Computed properties of V2CuZn (Ama2)

This crystal was modelled from V2FeGa (Ama2) by replacing Fe by Cu, then replacing Ga by Zn.

How was it computed?
The geometry is from r2SCAN (VASP, 500 eV cutoff) under symmetry constraints. Single-point runs followed with RPA@r2SCAN (VASP). Values from the machine-learned potential SevenNet-0 follow a separate relaxation.

Computing times, on virtual CPUs of a shared Intel Xeon server
Method | k-points | One run
r2SCAN (VASP) | 9×8×8 | not given
r2SCAN (GPAW) | 9×8×8 | 5.1 min on 8 CPUs
RPA@r2SCAN (VASP) | n/a | not given
SevenNet-0 | n/a | under 1 s on 1 CPU
One run is the wall time to compute the 8-atom cell from scratch, at fixed geometry with those k-points, plus any analysis of its bands, orbitals and charges, which differs between methods. The RPA's time for a cell covers about twenty starts of its program, on the primitive cell and several k-meshes, which count as one run.

The RPA's numerical error is about 5 meV per atom in a crystal with a clear gap and 15 in one without, or at times three times that, so it doesn't resolve smaller differences. The density of states is a broadened average over interpolated bands, and can be 20% or more from the value at the Fermi level itself.

Where are the atoms?
The crystal is orthorhombic (Ama2). Its primitive cell in POSCAR format:
V2CuZn
1.0
4.5154 0 0
0 3.4873 3.3163
0 -3.4873 3.3163
V Cu Zn
4 2 2
Direct
0 0.0077 0.0077
0.5 0.0077 0.0077
0.25 0.4709 0.2574
0.75 0.2574 0.4709
0.25 0.4809 0.7534
0.75 0.7534 0.4809
0.25 0.9854 0.5071
0.75 0.5071 0.9854

What does the calculation predict?
Method | Formation energy (eV/atom) | Volume per atom (Å³) | Bulk modulus (GPa) | Density of states at E_F (states/eV per atom)
r2SCAN | 0.143 | 13.05 | n/a | 0.78
RPA@r2SCAN | 0.154 | n/a | n/a | n/a
SevenNet-0 | 0.082 | 13.38 | 147 | n/a

It has no band gap in r2SCAN, and the states at the Fermi level are mainly V d.

What is known of its stability?
At 0 K, SevenNet-0 finds no imaginary vibration in a supercell of 64 atoms. In r2SCAN it is unstable against its elements.